Relaxed structures: Au5Zn2

Films of Au5Zn2 with (001) faces were cut to different thicknesses. Each has the bulk's composition, and bare surfaces. Indices refer to the conventional cell of the ordered crystal (C2/c). On the hexagonal axes of the simpler crystal in which Zn and Au aren't told apart, (001) is of the type {11-23}. The in-plane lattice was held at the bulk's, and all atoms relaxed.

Au5Zn2 (C2/c), relaxed in PBEsol:
{"group": "C2/c", "cell": {"a": 12.77, "b": 4.843, "c": 7.326, "beta": 94.23}, "sites": [["Au", "4e", 0, 0.2142, 0.25], ["Au", "8f", 0.1281, 0.1807, 0.9552], ["Au", "8f", 0.217, 0.3343, 0.3194], ["Zn", "8f", 0.079, 0.3162, 0.6015]]}

The (001) surface of Au5Zn2 (C2/c), 3.7 Å film, relaxed in r2SCAN:
7
Lattice="6.8881 -0.0143 0 -1.7419 4.5929 0 0 0 15.9976" pbc="T T F"
Au 5.363 0.283 6.784
Zn 0.498 1.865 6.793
Au 2.958 2.244 7.641
Au 5.522 3.204 7.999
Au 1.189 4.2 8.357
Zn 5.024 0.955 9.205
Au 0.69 1.137 9.214

The (001) surface of Au5Zn2 (C2/c), 3.7 Å film, relaxed in PBEsol:
7
Lattice="6.8284 0.0001 0 -1.7174 4.5281 0 0 0 15.9976" pbc="T T F"
Zn 0.482 1.834 6.719
Au 5.234 0.324 6.863
Au 2.976 2.157 7.583
Au 5.471 3.197 7.999
Au 1.201 4.073 8.414
Au 0.726 1.204 9.134
Zn 4.999 0.958 9.279

The (001) surface of Au5Zn2 (C2/c), 7.3 Å film, relaxed in r2SCAN:
14
Lattice="6.8881 -0.0143 0 -1.7419 4.5929 0 0 0 19.6497" pbc="T T F"
Au 5.758 2.524 7.106
Au 3.578 4.354 7.055
Zn 0.815 0.622 7.238
Au 3.136 1.626 7.287
Au 1.122 3.647 8.25
Zn 5.294 1.006 9.409
Au 1.063 1.338 9.804
Au 3.574 3.047 9.846
Zn -0.657 3.379 10.241
Au 3.514 0.739 11.4
Au 1.501 2.76 12.363
Zn 3.822 3.764 12.412
Au 5.767 1.847 12.543
Au 1.059 0.031 12.595

The (001) surface of Au5Zn2 (C2/c), 7.3 Å film, relaxed in PBEsol:
14
Lattice="6.8284 0.0001 0 -1.7174 4.5281 0 0 0 19.6497" pbc="T T F"
Au 3.524 4.384 7.054
Zn 0.79 0.705 7.221
Au 5.703 2.597 7.197
Au 3.105 1.693 7.33
Au 1.131 3.678 8.315
Zn 5.272 1.018 9.416
Au 1.093 1.318 9.776
Au 3.513 3.019 9.874
Zn -0.666 3.319 10.234
Au 3.475 0.659 11.334
Au 1.501 2.643 12.32
Zn 3.816 3.631 12.428
Au 5.731 1.739 12.452
Au -0.636 4.481 12.596

The (001) surface of Au5Zn2 (C2/c), 11.0 Å film, relaxed in r2SCAN:
21
Lattice="6.8881 -0.0143 0 -1.7419 4.5929 0 0 0 23.3019" pbc="T T F"
Au 5.099 0.146 6.96
Au 5.528 2.908 6.991
Zn 0.611 0.986 7.108
Au 2.913 2.083 7.515
Au 0.881 4.02 8.166
Zn 5.154 1.34 9.204
Au 0.987 1.665 9.656
Au 3.621 3.245 10.19
Zn -0.695 3.657 10.431
Au 3.249 0.432 10.902
Au 6.05 1.043 11.651
Au 1.664 2.457 12.4
Zn 4.219 2.894 12.871
Au -0.48 4.316 13.112
Au 4.281 0.288 13.645
Zn -0.364 1.874 14.098
Au 2.798 2.121 15.136
Au 0.821 3.916 15.787
Zn 5.013 0.029 16.194
Au 0.469 1.017 16.341
Au 5.205 2.785 16.311

The (001) surface of Au5Zn2 (C2/c), 11.0 Å film, relaxed in PBEsol:
21
Lattice="6.8284 0.0001 0 -1.7174 4.5281 0 0 0 23.3019" pbc="T T F"
Au 5.06 0.174 6.963
Zn 0.626 1.017 7.123
Au 5.519 2.921 7.07
Au 2.934 2.068 7.539
Au 0.928 3.98 8.249
Zn 5.129 1.315 9.221
Au 1.004 1.616 9.662
Au 3.559 3.212 10.158
Zn -0.683 3.577 10.487
Au 3.23 0.468 10.95
Au 6.017 0.997 11.651
Au 1.625 2.449 12.352
Zn 4.21 2.844 12.815
Au -0.441 4.285 13.144
Au 4.247 0.256 13.64
Zn -0.358 1.823 14.08
Au 2.737 2.076 15.053
Au 0.786 3.843 15.763
Zn 4.928 0.058 16.179
Au 5.114 2.767 16.232
Au 0.45 1.015 16.339
